Relaxed structures: MgCdSi2P4

In MgCdSi2P4, one Cd atom in 4 was replaced by Zn or Bi. All runs used one cell of 32 atoms, in which the atoms and the lattice relaxed.

MgCdSi2P4 (I-4), relaxed in optPBE-vdW (VASP):
{"group": "I-4", "cell": {"a": 5.749, "c": 10.457}, "sites": [["Cd", "2d", 0, 0.5, 0.75], ["Mg", "2a", 0, 0, 0], ["P", "8g", 0.2064, 0.2545, 0.3776], ["Si", "2b", 0, 0, 0.5], ["Si", "2c", 0, 0.5, 0.25]]}

Zn substituting for Cd in MgCdSi2P4 (I-4), 1 in 4, relaxed in r2SCAN (VASP):
{"group": "I-4", "cell": {"a": 7.996, "c": 20.732}, "sites": [["Cd", "2a", 0, 0, 0], ["Cd", "2c", 0, 0.5, 0.25], ["Cd", "2d", 0, 0.5, 0.75], ["Mg", "8g", 0.2467, 0.7514, 0.376], ["P", "8g", 0.02, 0.2739, 0.9359], ["P", "8g", 0.02, 0.7748, 0.6872], ["P", "8g", 0.0206, 0.7717, 0.185], ["P", "8g", 0.0209, 0.2634, 0.4406], ["Si", "4e", 0, 0, 0.2484], ["Si", "4f", 0, 0.5, 0.5007], ["Si", "8g", 0.2475, 0.2477, 0.3758], ["Zn", "2b", 0, 0, 0.5]]}

Zn substituting for Cd in MgCdSi2P4 (I-4), 1 in 4, relaxed in PBEsol (VASP):
{"group": "I-4", "cell": {"a": 7.974, "c": 20.699}, "sites": [["Cd", "2a", 0, 0, 0], ["Cd", "2c", 0, 0.5, 0.25], ["Cd", "2d", 0, 0.5, 0.75], ["Mg", "8g", 0.2463, 0.7514, 0.376], ["P", "8g", 0.0195, 0.2723, 0.9361], ["P", "8g", 0.0196, 0.7733, 0.6875], ["P", "8g", 0.0201, 0.7702, 0.1852], ["P", "8g", 0.0208, 0.2618, 0.4409], ["Si", "4e", 0, 0, 0.2483], ["Si", "4f", 0, 0.5, 0.5007], ["Si", "8g", 0.2474, 0.2477, 0.3758], ["Zn", "2b", 0, 0, 0.5]]}

Zn substituting for Cd in MgCdSi2P4 (I-4), 1 in 4, relaxed in optPBE-vdW (VASP):
{"group": "I-4", "cell": {"a": 8.069, "c": 20.961}, "sites": [["Cd", "2a", 0, 0, 0], ["Cd", "2c", 0, 0.5, 0.25], ["Cd", "2d", 0, 0.5, 0.75], ["Mg", "8g", 0.2468, 0.7512, 0.3759], ["P", "8g", 0.0188, 0.7747, 0.6869], ["P", "8g", 0.0189, 0.2739, 0.9357], ["P", "8g", 0.0195, 0.7717, 0.1848], ["P", "8g", 0.0197, 0.2637, 0.4402], ["Si", "4e", 0, 0, 0.2485], ["Si", "4f", 0, 0.5, 0.5007], ["Si", "8g", 0.2476, 0.2477, 0.3758], ["Zn", "2b", 0, 0, 0.5]]}

Bi substituting for Cd in MgCdSi2P4 (I-4), 1 in 4, relaxed in r2SCAN (VASP):
{"group": "I-4", "cell": {"a": 8.208, "c": 20.253}, "sites": [["Bi", "2b", 0, 0, 0.5], ["Cd", "2a", 0, 0, 0], ["Cd", "2c", 0, 0.5, 0.25], ["Cd", "2d", 0, 0.5, 0.75], ["Mg", "8g", 0.2479, 0.7513, 0.8739], ["P", "8g", 0.021, 0.2737, 0.9367], ["P", "8g", 0.0214, 0.776, 0.1876], ["P", "8g", 0.0215, 0.7743, 0.6858], ["P", "8g", 0.0226, 0.2899, 0.4327], ["Si", "4e", 0, 0, 0.2513], ["Si", "4f", 0, 0.5, 0.501], ["Si", "8g", 0.2466, 0.2485, 0.8743]]}

Bi substituting for Cd in MgCdSi2P4 (I-4), 1 in 4, relaxed in PBEsol (VASP):
{"group": "I-4", "cell": {"a": 8.169, "c": 20.277}, "sites": [["Bi", "2b", 0, 0, 0.5], ["Cd", "2a", 0, 0, 0], ["Cd", "2c", 0, 0.5, 0.25], ["Cd", "2d", 0, 0.5, 0.75], ["Mg", "8g", 0.2467, 0.7519, 0.8734], ["P", "8g", 0.0203, 0.2717, 0.9372], ["P", "8g", 0.0209, 0.7723, 0.6859], ["P", "8g", 0.0215, 0.7746, 0.1882], ["P", "8g", 0.0217, 0.2896, 0.432], ["Si", "4e", 0, 0, 0.2516], ["Si", "4f", 0, 0.5, 0.5012], ["Si", "8g", 0.2457, 0.2486, 0.8741]]}

Bi substituting for Cd in MgCdSi2P4 (I-4), 1 in 4, relaxed in optPBE-vdW (VASP):
{"group": "I-4", "cell": {"a": 8.277, "c": 20.512}, "sites": [["Bi", "2b", 0, 0, 0.5], ["Cd", "2a", 0, 0, 0], ["Cd", "2c", 0, 0.5, 0.25], ["Cd", "2d", 0, 0.5, 0.75], ["Mg", "8g", 0.2477, 0.7508, 0.874], ["P", "8g", 0.0199, 0.2737, 0.9365], ["P", "8g", 0.02, 0.7759, 0.1872], ["P", "8g", 0.0204, 0.7741, 0.6856], ["P", "8g", 0.0212, 0.2897, 0.4324], ["Si", "4e", 0, 0, 0.2512], ["Si", "4f", 0, 0.5, 0.5008], ["Si", "8g", 0.2466, 0.2484, 0.8742]]}
